Relaxed structures: Li2MgAg4Zn

One point defect at a time was put into Li2MgAg4Zn: Mg-on-Li antisite; Li-on-Mg antisite. The perfect cell has 32 atoms. Its lattice was held, and the atoms relaxed.

A neutral Mg-on-Li antisite in Li2MgAg4Zn (R-3m), 32-atom cell, relaxed in PBE:
{"group": "R3m", "cell": {"a": 9.093, "c": 22.301}, "sites": [["Ag", "3a", 0, 0, 0.1213], ["Ag", "3a", 0, 0, 0.375], ["Ag", "3a", 0, 0, 0.6276], ["Ag", "3a", 0, 0, 0.8794], ["Ag", "9b", 0.0005, 0.5003, 0.3722], ["Ag", "9b", 0.0012, 0.5006, 0.1211], ["Ag", "9b", 0.0052, 0.5026, 0.6281], ["Ag", "9b", 0.1689, 0.3377, 0.2109], ["Li", "3a", 0, 0, 0.7507], ["Li", "9b", 0.0004, 0.5002, 0.2495], ["Li", "9b", 0.0009, 0.5004, 0.7502], ["Mg", "3a", 0, 0, 0.2506], ["Mg", "3a", 0, 0, 0.5003], ["Mg", "9b", 0.0025, 0.5013, 0.4996], ["Zn", "3a", 0, 0, 0.001], ["Zn", "9b", 0.1668, 0.3336, 0.3331]]}

A neutral Li-on-Mg antisite in Li2MgAg4Zn (R-3m), 32-atom cell, relaxed in PBE:
{"group": "R-3m", "cell": {"a": 9.093, "c": 22.301}, "sites": [["Ag", "6c", 0, 0, 0.1261], ["Ag", "6c", 0, 0, 0.3789], ["Ag", "18h", 0.0001, 0.5001, 0.8723], ["Ag", "18h", 0.0072, 0.5036, 0.6227], ["Li", "3a", 0, 0, 0], ["Li", "6c", 0, 0, 0.2504], ["Li", "18h", 0.0005, 0.5003, 0.25], ["Mg", "9e", 0, 0.5, 0], ["Zn", "3b", 0, 0, 0.5], ["Zn", "9d", 0, 0.5, 0.5]]}
